Relaxed structures: Zn3S2Se

In Zn3S2Se, one Zn atom in 12 (site 4 of 6) was replaced by Cd or In. All runs used one cell of 24 atoms, in which the atoms and the lattice relaxed.

Cd substituting for Zn (site 4 of 6) in Zn3S2Se (Pm), 1 in 12, relaxed in r2SCAN:
24
Lattice="0 -7.8099 0 -6.7579 3.905 0.0065 0.0091 3.905 -9.5669" pbc="T T T"
Zn -3.407 1.952 -9.53
Zn -3.436 5.857 -9.525
S -5.649 1.952 -8.94
S -5.648 5.857 -8.768
Se -2.22 -0.003 -8.708
Se -2.22 3.908 -8.708
Cd -5.636 1.952 -6.429
Zn -5.638 5.857 -6.4
Zn -2.239 -3.907 -6.253
Zn -2.239 0.002 -6.253
S -4.472 -0.099 -5.561
S -4.472 4.004 -5.561
S -1.207 -1.952 -5.495
S -1.096 1.952 -5.548
Zn -1.054 -5.857 -3.198
Zn -1.065 -1.952 -3.18
Zn -4.562 -0.016 -3.233
Zn -4.562 3.921 -3.233
Se -3.367 -1.952 -2.384
S -6.752 0.007 -2.414
Se -3.381 1.952 -2.411
S -6.752 3.898 -2.414
Zn -6.711 0.023 -0.068
Zn -6.711 3.882 -0.068

Cd substituting for Zn (site 4 of 6) in Zn3S2Se (Pm), 1 in 12, relaxed in PBEsol:
24
Lattice="0 -7.7612 0 -6.7175 3.8806 0.0056 0.008 3.8806 -9.5059" pbc="T T T"
Zn -3.39 1.94 -9.466
Zn -3.419 5.821 -9.465
S -5.618 1.94 -8.878
Se -2.207 -0.004 -8.652
Se -2.207 3.885 -8.652
S -5.617 5.821 -8.713
Cd -5.603 1.94 -6.386
Zn -5.607 5.821 -6.362
Zn -2.225 -3.884 -6.212
Zn -2.225 0.004 -6.212
S -1.198 -1.94 -5.461
S -4.447 -0.097 -5.53
S -1.089 1.94 -5.513
S -4.447 3.977 -5.53
Zn -1.045 -5.821 -3.177
Zn -1.056 -1.94 -3.159
Zn -4.537 -0.015 -3.216
Zn -4.537 3.896 -3.216
Se -3.347 -1.94 -2.37
S -6.711 0.006 -2.399
Se -3.36 1.94 -2.397
S -6.711 3.874 -2.399
Zn -6.669 0.023 -0.067
Zn -6.669 3.858 -0.067

In substituting for Zn (site 4 of 6) in Zn3S2Se (Pm), 1 in 12, relaxed in r2SCAN:
24
Lattice="0 -7.8715 0 -6.7457 3.9358 -0.0236 -0.0335 3.9358 -9.6462" pbc="T T T"
Zn -3.46 1.968 -9.617
Zn -3.498 5.904 -9.614
S -5.744 1.968 -9.173
S -5.722 5.904 -8.865
Se -2.299 -0.005 -8.773
Se -2.299 3.94 -8.773
In -5.446 1.968 -6.558
Zn -5.7 5.904 -6.484
Zn -2.237 -3.909 -6.31
Zn -2.237 -0.027 -6.31
S -1.135 -1.968 -5.58
S -4.451 -0.218 -5.553
S -1.153 1.968 -5.592
S -4.451 4.154 -5.553
Zn -1.058 -1.968 -3.253
Zn -1.076 -5.904 -3.227
Zn -4.56 -3.891 -3.226
Zn -4.56 -0.044 -3.226
S -0.026 -3.925 -2.459
S -0.026 -0.011 -2.459
Se -3.336 -1.968 -2.387
Se -3.408 1.968 -2.431
Zn -0.006 -3.893 -0.107
Zn -0.006 -0.043 -0.107

In substituting for Zn (site 4 of 6) in Zn3S2Se (Pm), 1 in 12, relaxed in PBEsol:
24
Lattice="0 -7.8195 0 -6.7159 3.9098 -0.0197 -0.028 3.9098 -9.5785" pbc="T T T"
Zn -3.432 1.955 -9.542
Zn -3.476 5.865 -9.55
S -5.698 1.955 -9.08
S -5.687 5.865 -8.807
Se -2.274 -0.008 -8.713
Se -2.274 3.918 -8.713
In -5.442 1.955 -6.487
Zn -5.681 5.865 -6.45
Zn -2.226 -3.888 -6.267
Zn -2.226 -0.022 -6.267
S -1.145 1.955 -5.554
S -1.145 -1.955 -5.531
S -4.43 -0.218 -5.524
S -4.43 4.128 -5.524
Zn -1.068 -5.865 -3.204
Zn -4.543 -3.868 -3.207
Zn -1.053 -1.955 -3.219
Zn -4.543 -0.042 -3.207
S -0.023 -3.901 -2.439
Se -3.325 -1.955 -2.369
S -0.023 -0.008 -2.439
Se -3.389 1.955 -2.419
Zn -6.712 0.04 -0.122
Zn -6.712 3.869 -0.122
